Relaxed structures: NiB

In NiB, one Ni atom in 12 was replaced by Al, Ga or Ge. All runs used one cell of 24 atoms, in which the atoms and the lattice relaxed.

Al substituting for Ni in NiB (Cmcm), 1 in 12, relaxed in r2SCAN:
{"group": "Imm2", "cell": {"a": 5.926, "b": 8.901, "c": 7.352}, "sites": [["Al", "2b", 0, 0.5, 0.7257], ["B", "2a", 0, 0, 0.9429], ["B", "2b", 0, 0.5, 0.426], ["B", "4c", 0.2479, 0, 0.8004], ["B", "4d", 0, 0.1686, 0.4452], ["B", "4d", 0, 0.3273, 0.9407], ["B", "8e", 0.2474, 0.1731, 0.3153], ["Ni", "2a", 0, 0, 0.2319], ["Ni", "4c", 0.2499, 0, 0.5191], ["Ni", "4d", 0, 0.1634, 0.7276], ["Ni", "4d", 0, 0.3316, 0.2256], ["Ni", "8e", 0.2484, 0.3405, 0.5237]]}

Al substituting for Ni in NiB (Cmcm), 1 in 12, relaxed in PBEsol:
{"group": "Imm2", "cell": {"a": 5.933, "b": 8.822, "c": 7.351}, "sites": [["Al", "2a", 0, 0, 0.0249], ["B", "2a", 0, 0, 0.3238], ["B", "2b", 0, 0.5, 0.8065], ["B", "4c", 0.2479, 0.5, 0.9496], ["B", "4d", 0, 0.173, 0.809], ["B", "4d", 0, 0.331, 0.3045], ["B", "8e", 0.2473, 0.3265, 0.435], ["Ni", "2b", 0, 0.5, 0.5175], ["Ni", "4c", 0.25, 0.5, 0.2311], ["Ni", "4d", 0, 0.1682, 0.5248], ["Ni", "4d", 0, 0.3366, 0.0227], ["Ni", "8e", 0.2486, 0.1596, 0.226]]}

Ga substituting for Ni in NiB (Cmcm), 1 in 12, relaxed in r2SCAN:
{"group": "Imm2", "cell": {"a": 5.943, "b": 8.947, "c": 7.342}, "sites": [["B", "2a", 0, 0, 0.3267], ["B", "2b", 0, 0.5, 0.8061], ["B", "4c", 0.2475, 0.5, 0.9476], ["B", "4d", 0, 0.1735, 0.8087], ["B", "4d", 0, 0.3335, 0.3049], ["B", "8e", 0.247, 0.3258, 0.4349], ["Ga", "2a", 0, 0, 0.0303], ["Ni", "2b", 0, 0.5, 0.5185], ["Ni", "4c", 0.2496, 0, 0.7307], ["Ni", "4d", 0, 0.1687, 0.5236], ["Ni", "4d", 0, 0.3375, 0.0216], ["Ni", "8e", 0.2493, 0.1619, 0.2262]]}

Ga substituting for Ni in NiB (Cmcm), 1 in 12, relaxed in PBEsol:
{"group": "Imm2", "cell": {"a": 5.95, "b": 8.86, "c": 7.342}, "sites": [["B", "2a", 0, 0, 0.9444], ["B", "2b", 0, 0.5, 0.4234], ["B", "4c", 0.2476, 0, 0.8023], ["B", "4d", 0, 0.1667, 0.4454], ["B", "4d", 0, 0.3264, 0.9417], ["B", "8e", 0.2469, 0.1744, 0.3148], ["Ga", "2b", 0, 0.5, 0.7189], ["Ni", "2a", 0, 0, 0.232], ["Ni", "4c", 0.2495, 0.5, 0.0193], ["Ni", "4d", 0, 0.1625, 0.7282], ["Ni", "4d", 0, 0.3314, 0.226], ["Ni", "8e", 0.2492, 0.3381, 0.5241]]}

Ge substituting for Ni in NiB (Cmcm), 1 in 12, relaxed in r2SCAN:
{"group": "Imm2", "cell": {"a": 5.964, "b": 9.04, "c": 7.293}, "sites": [["B", "2a", 0, 0, 0.3197], ["B", "2b", 0, 0.5, 0.8046], ["B", "4c", 0.2481, 0.5, 0.9424], ["B", "4d", 0, 0.1694, 0.8123], ["B", "4d", 0, 0.3348, 0.306], ["B", "8e", 0.2468, 0.328, 0.4387], ["Ge", "2a", 0, 0, 0.0319], ["Ni", "2b", 0, 0.5, 0.5206], ["Ni", "4c", 0.2438, 0.5, 0.2269], ["Ni", "4d", 0, 0.1647, 0.521], ["Ni", "4d", 0, 0.3394, 0.0206], ["Ni", "8e", 0.2441, 0.3304, 0.7275]]}

Ge substituting for Ni in NiB (Cmcm), 1 in 12, relaxed in PBEsol:
{"group": "Imm2", "cell": {"a": 5.968, "b": 8.959, "c": 7.294}, "sites": [["B", "2a", 0, 0, 0.3206], ["B", "2b", 0, 0.5, 0.8038], ["B", "4c", 0.2476, 0.5, 0.9426], ["B", "4d", 0, 0.1688, 0.812], ["B", "4d", 0, 0.3342, 0.3053], ["B", "8e", 0.2465, 0.3278, 0.4388], ["Ge", "2a", 0, 0, 0.0338], ["Ni", "2b", 0, 0.5, 0.52], ["Ni", "4c", 0.2437, 0.5, 0.2267], ["Ni", "4d", 0, 0.1645, 0.5214], ["Ni", "4d", 0, 0.3391, 0.0204], ["Ni", "8e", 0.244, 0.3307, 0.7275]]}
